Computed properties of Ru2Ge (P63/mmc)

This crystal was modelled from Ni2Ge (P63/mmc) by replacing Ni by Ru.

VASP relaxed the cell in r2SCAN, with PBE PAW potentials (Ge_d, Ru_pv), a 500 eV cutoff, Gaussian smearing of 0.1 eV. That geometry also served for PBEsol+SOC (VASP). A copy was also relaxed with PBEsol (VASP) and the machine-learned potential PET-OMat-S.

Computing times, on virtual CPUs of a shared Intel Xeon server
Method | k-points | One run
r2SCAN (VASP) | 12×12×8 | not given
PBEsol (VASP) | 12×12×8 | not given
PBEsol+SOC (VASP) | 12×12×8 | not given
rMS-RPBEl (VASP) | 12×12×8 | not given
LAK (VASP) | 12×12×8 | not given
PET-OMat-S | n/a | under 1 s on 1 CPU
PBEsol+DMFT (w2dynamics) | 14×14×10 | 8.7 min on 8 CPUs
One run is the wall time to compute the 6-atom cell from scratch, at fixed geometry with those k-points, plus any analysis of its bands, orbitals and charges, which differs between methods. DMFT's k-points and times are for primitive cells, which can have fewer atoms, and one run covers its bands and all the iterations of its loop.

A machine-learned potential finds that this structure, once disturbed, distorts and gains at least 165 meV per atom. r2SCAN tends to overstate a metal's moments. The density of states is a broadened average over interpolated bands, and can be 20% or more from the value at the Fermi level itself. Bulk Ru2Ge was computed with parallel spins. At its relaxed geometry under PBEsol, the lower of two antiparallel starts ends about 20 meV per magnetic atom higher, and no other order was tried. That test may not hold for r2SCAN, which finds much larger moments.

data_Ru2Ge
_symmetry_space_group_name_H-M 'P63/mmc'
_symmetry_Int_Tables_number 194
_cell_length_a 4.304
_cell_length_b 4.304
_cell_length_c 5.247
_cell_angle_alpha 90
_cell_angle_beta 90
_cell_angle_gamma 120
loop_
_atom_site_label
_atom_site_fract_x
_atom_site_fract_y
_atom_site_fract_z
Ru1 0 0 0
Ru2 0.3333 0.6667 0.25
Ge1 0.6667 0.3333 0.25

At 0 K, PET-OMat-S finds it unstable against strain. In r2SCAN it is unstable against its elements.

Property | r2SCAN | PBEsol | PBEsol+SOC | PET-OMat-S
Formation energy (eV/atom) | 0.080 | 0.078 | n/a | 0.093
Spin moment per atom (μB) | 0.45 | 0.26 | 0.27 | n/a
Volume per atom (Å³) | 14.03 | 13.73 | n/a | 14.19
Density of states at E_F (states/eV per atom) | 0.92 | 1.35 | 1.33 | n/a

It has no band gap in r2SCAN, and the states at the Fermi level are mainly Ru d. Dynamical mean-field theory (PBEsol+DMFT in w2dynamics; U = 4.7 eV and J = 0.62 eV on Ru d) describes the paramagnet at 600 K. Such results depend on U and J. The paramagnet is a Fermi liquid. It has a mass enhancement of 1.5 and no large unscreened d moment.